Relaxed structures: Ga2Al4P3As3

One point defect at a time was put into Ga2Al4P3As3: Ga-on-Al antisite (site 1 of 4); Al vacancy (site 2 of 4). The perfect cell has 24 atoms. Its lattice was held, and the atoms relaxed.

Ga2Al4P3As3 (Pmm2), relaxed in PBEsol:
{"group": "Pmm2", "cell": {"a": 3.94, "b": 3.941, "c": 16.647}, "sites": [["Al", "1a", 0, 0, 0.0049], ["Al", "1a", 0, 0, 0.3379], ["Al", "1a", 0, 0, 0.6601], ["Al", "1d", 0.5, 0.5, 0.499], ["As", "1b", 0, 0.5, 0.7464], ["As", "1c", 0.5, 0, 0.2517], ["As", "1c", 0.5, 0, 0.9186], ["Ga", "1d", 0.5, 0.5, 0.1655], ["Ga", "1d", 0.5, 0.5, 0.8326], ["P", "1b", 0, 0.5, 0.0852], ["P", "1b", 0, 0.5, 0.4185], ["P", "1c", 0.5, 0, 0.5795]]}

A neutral Ga-on-Al antisite (site 1 of 4) in Ga2Al4P3As3 (Pmm2), 24-atom cell, relaxed in PBEsol:
24
Lattice="-3.9408 -3.9402 0 3.9408 -3.9402 0 0 3.9402 16.6468" pbc="T T T"
Ga 0 -3.94 0.077
Al 0 0 0.089
P -1.964 -3.94 1.417
P 1.964 -3.94 1.417
Ga -1.97 -1.97 2.753
Ga 1.97 -1.97 2.753
As 0 -5.912 4.187
As 0 -1.968 4.187
Al 0 -3.94 5.621
Al 0 0 5.625
P -1.969 -3.94 6.965
P 1.969 -3.94 6.965
Al -1.97 -1.97 8.307
Al 1.97 -1.97 8.307
P 0 -1.969 9.648
P 0 1.969 9.648
Al 0 -3.94 10.989
Al 0 0 10.992
As -1.972 0 12.428
As 1.972 0 12.428
Ga -1.97 -1.97 13.862
Ga 1.97 -1.97 13.862
As 0 -1.973 15.294
As 0 1.973 15.294

A neutral Ga-on-Al antisite (site 1 of 4) in Ga2Al4P3As3 (Pmm2), 24-atom cell, relaxed in r2SCAN:
24
Lattice="-3.944 -3.9426 0 3.944 -3.9426 0 0 3.9426 16.6971" pbc="T T T"
Ga 0 -3.943 0.075
Al 0 0 0.084
P -1.969 -3.943 1.419
P 1.969 -3.943 1.419
Ga -1.972 -1.971 2.763
Ga 1.972 -1.971 2.763
As 0 -5.915 4.201
As 0 -1.97 4.201
Al 0 -3.943 5.637
Al 0 0 5.639
P -1.971 -3.943 6.985
P 1.971 -3.943 6.985
Al -1.972 -1.971 8.333
Al 1.972 -1.971 8.333
P 0 -1.971 9.68
P 0 1.971 9.68
Al 0 -3.943 11.027
Al 0 0 11.029
As -1.973 0 12.465
As 1.973 0 12.465
Ga -1.972 -1.971 13.904
Ga 1.972 -1.971 13.904
As 0 -1.975 15.34
As 0 1.975 15.34

A neutral Al vacancy (site 2 of 4) in Ga2Al4P3As3 (Pmm2), 24-atom cell, relaxed in PBEsol:
23
Lattice="-3.9408 -3.9402 0 3.9408 -3.9402 0 0 3.9402 16.6468" pbc="T T T"
Al 0 0 0.124
Al 0 -3.94 0.151
P -1.989 -3.94 1.494
P 1.989 -3.94 1.494
Ga -1.97 -1.97 2.879
Ga 1.97 -1.97 2.879
As 0 -5.769 4.341
As 0 -2.111 4.341
Al 0 0 5.647
P -1.917 -3.94 6.837
P 1.917 -3.94 6.837
Al -1.97 -1.97 8.169
Al 1.97 -1.97 8.169
P 0 -1.965 9.573
P 0 1.965 9.573
Al 0 -3.94 10.919
Al 0 0 10.923
As -1.972 0 12.401
As 1.972 0 12.401
Ga -1.97 -1.97 13.852
Ga 1.97 -1.97 13.852
As 0 -1.963 15.317
As 0 1.963 15.317

A neutral Al vacancy (site 2 of 4) in Ga2Al4P3As3 (Pmm2), 24-atom cell, relaxed in r2SCAN:
23
Lattice="-3.944 -3.9426 0 3.944 -3.9426 0 0 3.9426 16.6971" pbc="T T T"
Al 0 -3.943 0.104
Al 0 0 0.096
P -1.982 -3.943 1.439
P 1.982 -3.943 1.439
Ga -1.972 -1.971 2.821
Ga 1.972 -1.971 2.821
As 0 -5.834 4.255
As 0 -2.051 4.255
Al 0 0 5.608
P -2.044 -3.943 6.962
P 2.044 -3.943 6.962
Al -1.972 -1.971 8.268
Al 1.972 -1.971 8.268
P 0 -1.984 9.661
P 0 1.984 9.661
Al 0 -3.943 11.015
Al 0 0 10.985
As -1.965 0 12.458
As 1.965 0 12.458
Ga -1.972 -1.971 13.898
Ga 1.972 -1.971 13.898
As 0 -1.97 15.347
As 0 1.97 15.347
